Relaxed structures: KI

Hydrostatic pressure was applied to KI. The atoms and the lattice relaxed at each pressure.

KI (P63/mmc), relaxed in PBE (VASP):
{"group": "P6_3/mmc", "cell": {"a": 4.974, "c": 8.686}, "sites": [["I", "2c", "1/3", "2/3", 0.25], ["K", "2a", 0, 0, 0]]}

KI (P63/mmc), at 1 GPa, relaxed in PBE (VASP):
{"group": "P6_3/mmc", "cell": {"a": 4.83, "c": 8.511}, "sites": [["I", "2c", "1/3", "2/3", 0.25], ["K", "2a", 0, 0, 0]]}

KI (P63/mmc), at 2 GPa, relaxed in PBE (VASP):
{"group": "P6_3/mmc", "cell": {"a": 4.723, "c": 8.397}, "sites": [["I", "2c", "1/3", "2/3", 0.25], ["K", "2a", 0, 0, 0]]}

KI (P63/mmc), at 3 GPa, relaxed in PBE (VASP):
{"group": "P6_3/mmc", "cell": {"a": 4.636, "c": 8.316}, "sites": [["I", "2c", "1/3", "2/3", 0.25], ["K", "2a", 0, 0, 0]]}
